Relaxed structures: K2TeBr6

A uniaxial stress strained K2TeBr6 along [001]. Positive strain is tensile. The atoms and the rest of the lattice relaxed, so that the only stress is the imposed one.

K2TeBr6 (Fm-3m), unstable to distortion according to a learned potential, relaxed in HSE06:
{"group": "Fm-3m", "cell": {"a": 10.872}, "sites": [["Br", "24e", 0, 0, 0.248], ["K", "8c", 0.25, 0.25, 0.25], ["Te", "4a", 0, 0, 0]]}

K2TeBr6 (Fm-3m), -1% uniaxial strain along [001], relaxed in HSE06:
{"group": "I4/mmm", "cell": {"a": 7.712, "c": 10.769}, "sites": [["Br", "4e", 0, 0, 0.2501], ["Br", "8h", 0.2473, 0.2473, 0], ["K", "4d", 0, 0.5, 0.25], ["Te", "2a", 0, 0, 0]]}

K2TeBr6 (Fm-3m), -1% uniaxial strain along [001], relaxed in PBEsol:
{"group": "I4/mmm", "cell": {"a": 7.54, "c": 10.52}, "sites": [["Br", "4e", 0, 0, 0.2559], ["Br", "8h", 0.2471, 0.2471, 0.5], ["K", "4d", 0, 0.5, 0.25], ["Te", "2a", 0, 0, 0]]}

K2TeBr6 (Fm-3m), -1% uniaxial strain along [001], relaxed in r2SCAN:
{"group": "I4/mmm", "cell": {"a": 7.641, "c": 10.662}, "sites": [["Br", "4e", 0, 0, 0.2537], ["Br", "8h", 0.2492, 0.2492, 0.5], ["K", "4d", 0, 0.5, 0.25], ["Te", "2a", 0, 0, 0]]}

K2TeBr6 (Fm-3m), -2% uniaxial strain along [001], relaxed in HSE06:
{"group": "I4/mmm", "cell": {"a": 7.746, "c": 10.66}, "sites": [["Br", "4e", 0, 0, 0.2524], ["Br", "8h", 0.2463, 0.2463, 0], ["K", "4d", 0, 0.5, 0.25], ["Te", "2a", 0, 0, 0]]}

K2TeBr6 (Fm-3m), -2% uniaxial strain along [001], relaxed in PBEsol:
{"group": "I4/mmm", "cell": {"a": 7.571, "c": 10.414}, "sites": [["Br", "4e", 0, 0, 0.2582], ["Br", "8h", 0.248, 0.248, 0.5], ["K", "4d", 0, 0.5, 0.25], ["Te", "2a", 0, 0, 0]]}

K2TeBr6 (Fm-3m), -2% uniaxial strain along [001], relaxed in r2SCAN:
{"group": "I4/mmm", "cell": {"a": 7.672, "c": 10.554}, "sites": [["Br", "4e", 0, 0, 0.2559], ["Br", "8h", 0.2499, 0.2499, 0], ["K", "4d", 0, 0.5, 0.25], ["Te", "2a", 0, 0, 0]]}

K2TeBr6 (Fm-3m), -3% uniaxial strain along [001], relaxed in HSE06:
{"group": "I4/mmm", "cell": {"a": 7.777, "c": 10.551}, "sites": [["Br", "4e", 0, 0, 0.2547], ["Br", "8h", 0.2454, 0.2454, 0], ["K", "4d", 0, 0.5, 0.25], ["Te", "2a", 0, 0, 0]]}

K2TeBr6 (Fm-3m), -3% uniaxial strain along [001], relaxed in PBEsol:
{"group": "I4/mmm", "cell": {"a": 7.603, "c": 10.308}, "sites": [["Br", "4e", 0, 0, 0.2606], ["Br", "8h", 0.249, 0.249, 0.5], ["K", "4d", 0, 0.5, 0.25], ["Te", "2a", 0, 0, 0]]}

K2TeBr6 (Fm-3m), -3% uniaxial strain along [001], relaxed in r2SCAN:
{"group": "I4/mmm", "cell": {"a": 7.704, "c": 10.446}, "sites": [["Br", "4e", 0, 0, 0.2582], ["Br", "8h", 0.2489, 0.2489, 0], ["K", "4d", 0, 0.5, 0.25], ["Te", "2a", 0, 0, 0]]}

K2TeBr6 (Fm-3m), -3% uniaxial strain along [001], other dimensions held, relaxed in HSE06:
{"group": "I4/mmm", "cell": {"a": 7.691, "c": 10.551}, "sites": [["Br", "4e", 0, 0, 0.2544], ["Br", "8h", 0.2477, 0.2477, 0], ["K", "4d", 0, 0.5, 0.25], ["Te", "2a", 0, 0, 0]]}

K2TeBr6 (Fm-3m), -3% uniaxial strain along [001], other dimensions held, relaxed in PBEsol:
{"group": "I4/mmm", "cell": {"a": 7.514, "c": 10.308}, "sites": [["Br", "4e", 0, 0, 0.2602], ["Br", "8h", 0.2466, 0.2466, 0.5], ["K", "4d", 0, 0.5, 0.25], ["Te", "2a", 0, 0, 0]]}

K2TeBr6 (Fm-3m), -3% uniaxial strain along [001], other dimensions held, relaxed in r2SCAN:
{"group": "I4/mmm", "cell": {"a": 7.615, "c": 10.446}, "sites": [["Br", "4e", 0, 0, 0.2579], ["Br", "8h", 0.2488, 0.2488, 0.5], ["K", "4d", 0, 0.5, 0.25], ["Te", "2a", 0, 0, 0]]}
